Relaxed structures: GaAlS2Se

In GaAlS2Se, a fraction x of the S atoms was replaced by Te. Every composition used one cell of 10 atoms with 4 of these sites, and the atoms and the lattice relaxed.

GaAlS2Se (Cm), relaxed in r2SCAN+D3(BJ) (our DFT code):
{"group": "Cm", "cell": {"a": 12.336, "b": 3.731, "c": 5.402, "beta": 115.08}, "sites": [["Al", "2a", 0.1552, 0, 0.1578], ["Ga", "2a", 0.3402, 0.5, 0.8555], ["S", "2a", 0.165, 0.5, 0.916], ["S", "2a", 0.4997, 0.5, 0.2504], ["Se", "2a", 0.3398, 0, 0.5701]]}

GaAlS2Se (Cm), relaxed in HISS (our DFT code):
{"group": "Cm", "cell": {"a": 12.374, "b": 3.74, "c": 5.461, "beta": 114.95}, "sites": [["Al", "2a", 0.1558, 0, 0.1582], ["Ga", "2a", 0.3399, 0.5, 0.8534], ["S", "2a", 0.1689, 0.5, 0.9261], ["S", "2a", 0.4988, 0.5, 0.2401], ["Se", "2a", 0.3365, 0, 0.5723]]}

Ga2Al2TeS3Se2 (P1), relaxed in PBEsol (our DFT code):
10
Lattice="-2.724 1.9226 5.7252 -2.8238 1.9166 -5.6606 -5.5485 -3.8402 0.0606" pbc="T T T"
Se -6.891 -0.046 -3.806
Ga -2.925 1.91 -3.826
S -4.256 1.92 -1.884
Al -5.647 0.082 -1.729
S -1.401 -0.033 0.032
S -6.927 0.034 0.052
Ga -5.543 0.01 1.778
Se -4.047 1.965 1.849
Al -2.84 1.836 3.962
Te -6.683 -0.003 4.108

Ga2Al2TeS3Se2 (P1), relaxed in HISS (our DFT code):
10
Lattice="-2.7701 1.9298 5.7561 -2.8529 1.9252 -5.6827 -5.6245 -3.8573 0.0703" pbc="T T T"
Ga -2.951 1.917 -3.835
Se -7.035 -0.044 -3.749
S -4.356 1.926 -1.955
Al -5.71 0.085 -1.735
S -1.338 -0.04 0.027
S -6.941 0.044 0.057
Ga -5.614 0.01 1.804
Se -4.159 1.969 1.935
Al -2.866 1.838 3.983
Te -6.83 -0.003 4.082

GaAlTeSSe (P1), relaxed in PBEsol (our DFT code):
10
Lattice="-2.7751 2.0195 5.9059 -2.8798 1.8046 -5.7725 -5.703 -3.8936 -0.0087" pbc="T T T"
Se -7.043 -0.165 -3.817
Ga -2.959 1.852 -3.774
S -4.342 1.814 -1.858
Al -5.752 -0.022 -1.752
Te -1.667 0.085 0.022
S -6.98 0.04 0.071
Ga -5.622 0.025 1.828
Se -4.14 2.002 1.876
Al -2.862 1.845 3.939
Te -6.857 -0.053 4.135

GaAlTeSSe (P1), relaxed in r2SCAN+D3(BJ) (our DFT code):
10
Lattice="-2.7935 2.0208 5.9295 -2.8908 1.8176 -5.7958 -5.7271 -3.9001 -0.0009" pbc="T T T"
Se -7.098 -0.15 -3.789
Ga -2.964 1.864 -3.79
S -4.378 1.831 -1.892
Al -5.773 -0.005 -1.756
Te -1.634 0.069 0.022
S -6.981 0.028 0.069
Ga -5.654 0.028 1.836
Se -4.181 2.006 1.923
Al -2.871 1.848 3.956
Te -6.921 -0.043 4.119

GaAlTeSSe (P1), relaxed in SCAN+rVV10 (VASP):
10
Lattice="-2.7945 2.023 5.9324 -2.8929 1.8164 -5.7981 -5.7331 -3.9053 -0.0024" pbc="T T T"
Se -7.098 -0.169 -3.79
Ga -2.979 1.851 -3.79
S -4.395 1.823 -1.893
Al -5.784 -0.014 -1.753
Te -1.638 0.098 0.011
S -6.984 0.05 0.075
Ga -5.65 0.01 1.843
Se -4.181 2.004 1.917
Al -2.866 1.855 3.948
Te -6.915 -0.044 4.131

GaAlTeSSe (P1), relaxed in HSE06 (our DFT code):
10
Lattice="-2.8454 2.014 5.9946 -2.9225 1.853 -5.8632 -5.8058 -3.9221 0.0241" pbc="T T T"
Se -7.218 -0.13 -3.786
Ga -3.003 1.89 -3.831
S -4.459 1.862 -1.949
Al -5.843 0.014 -1.773
Te -1.62 0.051 0.022
S -7.029 0.03 0.069
Ga -5.738 0.02 1.872
Se -4.271 2.007 1.993
Al -2.917 1.853 4.008
Te -7.051 -0.041 4.144

GaAlTeSSe (P1), relaxed in HISS (our DFT code):
10
Lattice="-2.819 2.0099 5.9612 -2.9008 1.8374 -5.8292 -5.7611 -3.9073 0.0174" pbc="T T T"
Se -7.169 -0.137 -3.766
Ga -2.978 1.877 -3.81
S -4.421 1.846 -1.946
Al -5.795 0.006 -1.765
Te -1.61 0.055 0.025
S -6.971 0.032 0.069
Ga -5.688 0.02 1.857
Se -4.242 1.998 1.986
Al -2.889 1.846 3.987
Te -6.989 -0.044 4.114

GaAlTeSSe (P1), relaxed in LDA (CP2K):
10
Lattice="-2.7393 2.0107 5.8406 -2.8571 1.7806 -5.7101 -5.6466 -3.8635 -0.0211" pbc="T T T"
Se -6.963 -0.17 -3.8
Ga -2.927 1.83 -3.723
S -4.298 1.789 -1.819
Al -5.704 -0.032 -1.738
Te -1.655 0.096 0.021
S -6.933 0.037 0.062
Ga -5.566 0.029 1.796
Se -4.079 1.989 1.833
Al -2.827 1.833 3.89
Te -6.781 -0.054 4.095

Ga2Al2Te3SSe2 (P1), relaxed in PBEsol (our DFT code):
10
Lattice="-2.938 1.9848 6.0088 -2.8946 2.0081 -5.879 -5.8129 -3.9644 0.145" pbc="T T T"
Ga -8.703 -1.953 -3.778
Se -7.2 0.043 -3.81
Al -5.946 0.05 -1.717
Te -4.212 2.043 -1.641
Te -1.66 -0.03 0.046
S -7.163 -0.036 0.127
Ga -5.848 0.013 1.927
Se -4.332 2.001 1.936
Al -3.081 1.973 4.001
Te -7.182 0.01 4.207

Ga2Al2Te3SSe2 (P1), relaxed in HSE06 (our DFT code):
10
Lattice="-3.021 2.0069 6.0938 -2.9363 2.0216 -5.9397 -5.941 -4.005 0.1636" pbc="T T T"
Ga -8.887 -1.98 -3.795
Se -7.398 0.032 -3.755
Al -6.055 0.036 -1.717
Te -4.349 2.049 -1.713
Te -1.616 -0.013 0.024
S -7.227 -0.032 0.146
Ga -5.975 0.011 1.986
Se -4.481 2.019 2.045
Al -3.143 1.998 4.057
Te -7.394 0.008 4.227

Ga2Al2Te3SSe2 (P1), relaxed in HISS (our DFT code):
10
Lattice="-2.9923 1.9956 6.055 -2.9197 2.0127 -5.9082 -5.8958 -3.9849 0.1578" pbc="T T T"
Ga -8.819 -1.97 -3.782
Se -7.351 0.034 -3.741
Al -6.01 0.038 -1.715
Te -4.313 2.04 -1.71
Te -1.606 -0.014 0.032
S -7.172 -0.031 0.141
Ga -5.925 0.01 1.964
Se -4.451 2.007 2.033
Al -3.114 1.986 4.031
Te -7.332 0.007 4.189

GaAlTe2Se (Cm), relaxed in r2SCAN (our DFT code):
{"group": "Cm", "cell": {"a": 13.655, "b": 4.065, "c": 5.95, "beta": 114.63}, "sites": [["Al", "2a", 0.1681, 0, 0.1495], ["Ga", "2a", 0.3383, 0.5, 0.8444], ["Se", "2a", 0.3336, 0, 0.091], ["Te", "2a", 0.0004, 0, 0.7388], ["Te", "2a", 0.1597, 0.5, 0.4264]]}

GaAlTe2Se (started in Cm), relaxed in PBEsol (our DFT code):
10
Lattice="-2.9063 2.01 6.1632 -2.9281 2.0117 -6.0574 -5.8345 -4.0219 0.107" pbc="T T T"
Ga -8.718 -2.011 -3.978
Se -7.21 0 -4.022
Al -5.956 0 -1.945
Te -4.24 2.011 -1.805
Te -1.61 0.001 0.035
Te -7.445 0.001 0.141
Se -4.282 2.01 2.035
Ga -5.79 -0.001 2.079
Al -3.028 2.011 4.112
Te -7.146 0 4.358

GaAlTe2Se (Cm), relaxed in HSE06 (our DFT code):
{"group": "Cm", "cell": {"a": 13.651, "b": 4.059, "c": 5.958, "beta": 114.41}, "sites": [["Al", "2a", 0.1676, 0, 0.1499], ["Ga", "2a", 0.3382, 0.5, 0.8436], ["Se", "2a", 0.3327, 0, 0.0888], ["Te", "2a", 0.0013, 0, 0.7408], ["Te", "2a", 0.1602, 0.5, 0.4269]]}

GaAlTe2Se (started in Cm), relaxed in HISS (our DFT code):
10
Lattice="-2.9608 2.0199 6.2389 -2.948 2.0198 -6.1147 -5.9091 -4.04 0.1242" pbc="T T T"
Ga -8.822 -2.02 -3.996
Se -7.349 0 -3.957
Al -6.011 0 -1.945
Te -4.328 2.02 -1.891
Te -1.545 0 0.025
Te -7.454 0 0.149
Ga -5.874 0 2.119
Se -4.401 2.02 2.158
Al -3.063 2.02 4.17
Te -7.289 0 4.348

GaAlTe2Se (started in Cm), relaxed in LDA (CP2K):
10
Lattice="-2.8718 1.9978 6.1 -2.9184 1.9993 -6.0072 -5.7903 -3.9971 0.0939" pbc="T T T"
Ga -8.654 -1.998 -3.956
Se -7.153 0 -4.013
Al -5.918 0 -1.943
Te -4.22 1.999 -1.788
Te -1.605 0 0.035
Te -7.395 0 0.129
Se -4.234 1.998 1.994
Ga -5.736 0 2.051
Al -3 1.998 4.063
Te -7.092 0 4.313
